CdHg2ZnTe3S (Cm)

This crystal was modelled from CdHg2ZnTe4 (Cm; itself made from CdTe by substitution) by replacing 25% of the Te by S in an ordered pattern.

The geometry is from r2SCAN (our DFT code, 500 eV cutoff) under symmetry constraints. Values from the hybrid HSE06 (our DFT code) and PBEsol (our DFT code) follow a separate relaxation.

Computing times, on virtual CPUs of a shared AMD EPYC server
Method | k-points | One run
r2SCAN (our DFT code) | 6×6×4 | 2.4 min on 1 CPU
PBEsol (our DFT code) | 6×6×4 | 80 s on 1 CPU
rMS-RPBEl (VASP) | 6×6×4 | not given
MS2 (GPAW) | 6×6×4 | not given
SOGGA11-X (VASP) | 4×4×2 | not given
HSE06 (our DFT code) | 4×4×2 | 80 s on 2 CPUs
One run is the wall time to compute the 8-atom cell from scratch, at fixed geometry with those k-points, plus any analysis of its bands, orbitals and charges, which differs between methods. Semilocal runs correct the energies, forces and stresses of HSE06 (our DFT code) for a coarse k-mesh, and a single run's time leaves them out.

Spin-orbit coupling is left out of the properties listed below, though the crystal holds Hg and Te. The formation energy's elemental references include the S8 molecule. The HSE06 k-mesh is coarse, which can put its gap about 0.1 eV off.

{"space_group": "Cm (No. 8)", "abc_angstrom": [14.8, 4.449, 7.676], "angles": [90, 100.24, 90], "sites": [["Zn", "2a", 0.9946, 0, 0.9965], ["Cd", "2a", 0.7437, 0, 0.2684], ["S", "2a", 0.6922, 0, 0.5671], ["Te", "2a", 0.1757, 0, 0.0585], ["Te", "2a", 0.9384, 0, 0.3022], ["Te", "2a", 0.4412, 0, 0.8174], ["Hg", "2a", 0.5162, 0, 0.5001], ["Hg", "2a", 0.248, 0, 0.7398]]}

At 0 K, r2SCAN finds no imaginary vibration at the zone centre. Its r2SCAN energy of mixing from CdHg2ZnTe4 and CdHg2ZnS4 in the Cm structure is +27 meV/atom.

Property | r2SCAN | HSE06 | PBEsol
Band gap (eV) | 0.28 | 0.70 | 0.00
Formation energy (eV/atom) | −0.390 | −0.437 | −0.282
Volume per atom (Å³) | 31.08 | 31.17 | 30.24
Bulk modulus (GPa) | n/a | n/a | 47
Harmonic-mean electron mass (m_e) | n/a | 0.068 | n/a

The r2SCAN gap is so narrow that the bands may be crossed or inverted. SOGGA11-X typically makes a semiconductor's gap 1.6 eV too wide. The hybrid SOGGA11-X in the program VASP disagrees on the band gap, giving 2.23 eV.